Relaxed structures: MgZn3SeTe3

In MgZn3SeTe3, every Mg atom was replaced by Be or Ca. Each began in the structure of MgZn3SeTe3, and the atoms and the lattice relaxed within its symmetry.

MgZn3SeTe3 (R3m), relaxed in LDA (CP2K):
{"group": "R3m", "cell": {"a": 4.252, "c": 41.532}, "sites": [["Mg", "3a", 0, 0, 0.6207], ["Se", "3a", 0, 0, 0.9352], ["Te", "3a", 0, 0, 0.189], ["Te", "3a", 0, 0, 0.4386], ["Te", "3a", 0, 0, 0.6879], ["Zn", "3a", 0, 0, 0.1262], ["Zn", "3a", 0, 0, 0.3758], ["Zn", "3a", 0, 0, 0.8766]]}

BeZn3SeTe3 (R3m), relaxed in PBEsol (our DFT code):
{"group": "R3m", "cell": {"a": 4.144, "c": 40.643}, "sites": [["Be", "3a", 0, 0, 0.3781], ["Se", "3a", 0, 0, 0.0589], ["Te", "3a", 0, 0, 0.3187], ["Te", "3a", 0, 0, 0.5642], ["Te", "3a", 0, 0, 0.8095], ["Zn", "3a", 0, 0, 0.1189], ["Zn", "3a", 0, 0, 0.6282], ["Zn", "3a", 0, 0, 0.8736]]}

CaZn3SeTe3 (R3m), relaxed in PBEsol (our DFT code):
{"group": "R3m", "cell": {"a": 4.343, "c": 43.407}, "sites": [["Ca", "3a", 0, 0, 0.3782], ["Se", "3a", 0, 0, 0.0706], ["Te", "3a", 0, 0, 0.3072], ["Te", "3a", 0, 0, 0.5598], ["Te", "3a", 0, 0, 0.8131], ["Zn", "3a", 0, 0, 0.1271], ["Zn", "3a", 0, 0, 0.6203], ["Zn", "3a", 0, 0, 0.8737]]}

CaZn3SeTe3 (R3m), relaxed in LDA (CP2K):
{"group": "R3m", "cell": {"a": 4.31, "c": 43.044}, "sites": [["Ca", "3a", 0, 0, 0.378], ["Se", "3a", 0, 0, 0.0705], ["Te", "3a", 0, 0, 0.3073], ["Te", "3a", 0, 0, 0.5599], ["Te", "3a", 0, 0, 0.8131], ["Zn", "3a", 0, 0, 0.127], ["Zn", "3a", 0, 0, 0.6204], ["Zn", "3a", 0, 0, 0.8738]]}
